Orthorhombic Pb2AsNbO6 from first principles

Pb2AsNbO6 was derived from Pb2SbNbO6 (Amm2; itself made from PbZrO3 by substitution) by replacing Sb by As.

Method
PBE: plane-wave DFT (VASP), gave the structure
HSE06@PBE: hybrid DFT (GPAW), at the PBE geometry
MACE-MPA-0: machine-learned potential, relaxed for itself

Computing times, on virtual CPUs of a shared server
Method | k-points | One run
PBE (VASP) | 3×5×5 | not given
HSE06@PBE (GPAW) | 2×3×3 | 1.9 min on 4 CPUs
MACE-MPA-0 | n/a | under 1 s on 1 CPU
One run is the wall time to compute the 10-atom cell from scratch, at fixed geometry with those k-points, plus any analysis of its bands, orbitals and charges, which differs between methods.

A machine-learned potential finds that this structure, once disturbed, distorts and gains at least 16 meV per atom. In a related crystal, the harmonic-mean hole mass still moved on a denser k-mesh. Spin-orbit coupling is left out of the properties listed below, though the crystal holds Pb.

Structure
The crystal is orthorhombic (Amm2). Its primitive cell in extended XYZ format, in Å:
10
Lattice="0 -8.1 0 -3.3686 0 2.9818 -3.3686 0 -2.9818" pbc="T T T"
O -2.251 0 -1.39
O -2.251 0 1.39
O -3.831 -5.875 0
O -2.051 -4.05 -1.452
O -2.051 -4.05 1.452
O -3.831 -2.225 0
Nb -3.184 -4.05 0
As -3.38 0 0
Pb -6.15 -6.219 0
Pb -6.15 -1.881 0

Stability
At 0 K, MACE-MPA-0 finds it unstable, with imaginary vibration at the zone centre (down to 105i cm⁻¹).

Properties
Band gap (eV): PBE gives 1.73, HSE06@PBE gives 2.55
Formation energy (eV/atom): PBE gives −1.689, MACE-MPA-0 gives −1.783
Volume per atom (Å³): PBE gives 16.27, MACE-MPA-0 gives 15.74
Harmonic-mean electron mass (m_e): PBE gives 0.545
Harmonic-mean hole mass (m_e): PBE gives 0.51

In PBE the gap is indirect; the valence edge is mainly O p and As p; the conduction edge is mainly Pb p.